Relaxed structures: VSnS4

Sheets with different numbers of (100) layers were taken from layered VSnS4, stacked as in the bulk. Indices refer to the conventional cell of the ordered crystal (C2/m). On the hexagonal axes of the simpler crystal in which V and Sn aren't told apart, (100) is of the type {0001}. Each sheet stands free in vacuum, and its atoms and in-plane lattice relaxed.

VSnS4 (C2/m), spin-polarized, relaxed in r2SCAN+D3(BJ):
{"group": "C2/m", "cell": {"a": 12.912, "b": 3.476, "c": 6.23, "beta": 118.28}, "sites": [["S", "4i", 0.1216, 0, 0.4682], ["S", "4i", 0.124, 0.5, 0.9366], ["Sn", "2a", 0, 0, 0], ["V", "2d", 0, 0.5, 0.5]]}

A sheet of VSnS4 (C2/m), 1 layer, spin-polarized, relaxed in PBE+D3(BJ):
6
Lattice="6.2285 0 0 0 3.4325 0 0 0 15.8349" pbc="T T F"
S 2.18 0 6.524
S 4.999 1.716 6.471
Sn 0 0 7.917
V 3.114 1.716 7.917
S 4.049 0 9.311
S 1.229 1.716 9.364

A sheet of VSnS4 (C2/m), 1 layer, spin-polarized, relaxed in r2SCAN+D3(BJ):
6
Lattice="6.2165 0 0 0 3.4624 0 0 0 15.8349" pbc="T T F"
S 2.167 0 6.528
S 5.067 1.731 6.49
Sn 0 0 7.917
V 3.108 1.731 7.917
S 4.049 0 9.307
S 1.149 1.731 9.345

A sheet of VSnS4 (C2/m), 2 layers, spin-polarized, relaxed in PBE+D3(BJ):
12
Lattice="6.2488 0 0 0 3.4413 0 0 0 21.2551" pbc="T T F"
S 4.946 1.721 6.419
S 2.237 0 6.528
Sn 6.247 0 7.708
V 3.082 1.721 8.054
S 4.105 0 9.289
S 1.174 1.721 9.286
S 1.984 0 11.969
S 5.301 1.721 11.966
V 0.076 0 13.202
Sn 3.159 1.721 13.547
S 0.92 1.721 14.728
S 4.461 0 14.836

A sheet of VSnS4 (C2/m), 2 layers, spin-polarized, relaxed in r2SCAN+D3(BJ):
12
Lattice="6.2304 0 0 0 3.4656 0 0 0 21.2551" pbc="T T F"
S 5.034 1.733 6.323
S 2.233 0 6.424
Sn 0.015 0 7.634
V 3.088 1.733 7.929
S 4.118 0 9.179
S 1.117 1.733 9.165
S 2.031 0 12.09
S 5.26 1.733 12.076
V 0.061 0 13.326
Sn 3.133 1.733 13.621
S 0.916 1.733 14.831
S 4.344 0 14.932
